Crystal record: Hf5Pt4Au (P4/mmm)

This crystal was derived from Ti5Pt4Au (P4/mmm) by replacing Ti by Hf.

We optimised the atoms and lattice with plane-wave r2SCAN in our DFT code, keeping the symmetry. For comparison we relaxed it with the hybrid HSE06 (our DFT code) and PBEsol (our DFT code).

Computing times, on virtual CPUs of a shared AMD EPYC server
Method | k-points | One run
r2SCAN (our DFT code) | 11×11×2 | 1.7 min on 1 CPU
PBEsol (our DFT code) | 11×11×2 | 67 s on 1 CPU
r2SCAN+rVV10 (our DFT code) | 11×11×2 | 64 s on 1 CPU
HLE17 (VASP) | 11×11×2 | not given
HSE06 (our DFT code) | 10×10×2 | 66 s on 8 CPUs
HSE12s (our DFT code) | 10×10×2 | 96 s on 8 CPUs
One run is the wall time to compute the 10-atom cell from scratch, at fixed geometry with those k-points, plus any analysis of its bands, orbitals and charges, which differs between methods.

The cell's proportions changed by 43% as it relaxed. A machine-learned potential finds that this structure, once disturbed, distorts and gains at least 103 meV per atom. r2SCAN: This metal's shear constants change too much with the k-mesh or smearing to give. HSE06 tends to make a metal's bands too wide and its moments too large, so a GGA is often nearer to measurement. The density of states is a broadened average over interpolated bands, and can be 20% or more from the value at the Fermi level itself.

The crystal is tetragonal (P4/mmm). Its primitive cell in POSCAR format:
Hf5Pt4Au
1.0
3.352 0 0
0 3.352 0
0 0 16.4176
Hf Pt Au
5 4 1
Direct
0 0 0
0 0 0.1972
0 0 0.8028
0 0 0.3943
0 0 0.6057
0.5 0.5 0.1005
0.5 0.5 0.8995
0.5 0.5 0.2981
0.5 0.5 0.7019
0.5 0.5 0.5

At 0 K, PBEsol finds no imaginary vibration at the zone centre, though the machine-learned potential PET-OMat-S finds it unstable, with imaginary vibration in a supercell of 40 atoms (down to 53i cm⁻¹).

Property | Method and value
Formation energy (eV/atom) | r2SCAN gives −0.899, HSE06 gives −0.927, PBEsol gives −0.851
Volume per atom (Å³) | r2SCAN gives 18.45, HSE06 gives 18.57, PBEsol gives 18.08
Bulk modulus (GPa) | r2SCAN gives 182, PBEsol gives 186
Density of states at E_F (states/eV per atom) | r2SCAN gives 0.81, HSE06 gives 0.63, PBEsol gives 0.86
Shear modulus (GPa) | PBEsol gives 27
Highest phonon at Γ (cm⁻¹) | PBEsol gives 152

It has no band gap in r2SCAN. It has none in HSE06 or HSE12s either.